Relaxed structures: Ge5S2SeTe2

In Ge5S2SeTe2, every Ge atom was replaced by Cd, Sn or Pb. Each began in the structure of Ge5S2SeTe2, and the atoms and the lattice relaxed within its symmetry.

Ge5S2SeTe2 (R-3m), unstable to distortion according to a learned potential, relaxed in PBEsol (VASP):
{"group": "R-3m", "cell": {"a": 3.976, "c": 48.389}, "sites": [["Ge", "3b", 0, 0, 0.5], ["Ge", "6c", 0, 0, 0.107], ["Ge", "6c", 0, 0, 0.3007], ["S", "6c", 0, 0, 0.1966], ["Se", "3a", 0, 0, 0], ["Te", "6c", 0, 0, 0.4031]]}

Cd5S2SeTe2 (R-3m), unstable to distortion according to a learned potential, relaxed in PBEsol (VASP):
{"group": "R-3m", "cell": {"a": 3.998, "c": 50.149}, "sites": [["Cd", "3b", 0, 0, 0.5], ["Cd", "6c", 0, 0, 0.1072], ["Cd", "6c", 0, 0, 0.301], ["S", "6c", 0, 0, 0.1967], ["Se", "3a", 0, 0, 0], ["Te", "6c", 0, 0, 0.4029]]}

Sn5S2SeTe2 (R-3m), relaxed in PBEsol (VASP):
{"group": "R-3m", "cell": {"a": 4.251, "c": 51.679}, "sites": [["S", "6c", 0, 0, 0.1967], ["Se", "3a", 0, 0, 0], ["Sn", "3b", 0, 0, 0.5], ["Sn", "6c", 0, 0, 0.107], ["Sn", "6c", 0, 0, 0.3007], ["Te", "6c", 0, 0, 0.4032]]}

Pb5S2SeTe2 (R-3m), relaxed in PBEsol (VASP):
{"group": "R-3m", "cell": {"a": 4.352, "c": 53.243}, "sites": [["Pb", "3b", 0, 0, 0.5], ["Pb", "6c", 0, 0, 0.1065], ["Pb", "6c", 0, 0, 0.3008], ["S", "6c", 0, 0, 0.197], ["Se", "3a", 0, 0, 0], ["Te", "6c", 0, 0, 0.4027]]}

Sn5S2SeTe2 (R-3m), held on the lattice of Ge5S2SeTe2, relaxed in r2SCAN (VASP):
{"group": "R-3m", "cell": {"a": 4.019, "c": 48.909}, "sites": [["S", "6c", 0, 0, 0.1962], ["Se", "3a", 0, 0, 0], ["Sn", "3b", 0, 0, 0.5], ["Sn", "6c", 0, 0, 0.1076], ["Sn", "6c", 0, 0, 0.3006], ["Te", "6c", 0, 0, 0.4036]]}

Sn5S2SeTe2 (R-3m), held on the lattice of Ge5S2SeTe2, relaxed in PBEsol (VASP):
{"group": "R-3m", "cell": {"a": 3.976, "c": 48.39}, "sites": [["S", "6c", 0, 0, 0.196], ["Se", "3a", 0, 0, 0], ["Sn", "3b", 0, 0, 0.5], ["Sn", "6c", 0, 0, 0.108], ["Sn", "6c", 0, 0, 0.3006], ["Te", "6c", 0, 0, 0.4038]]}
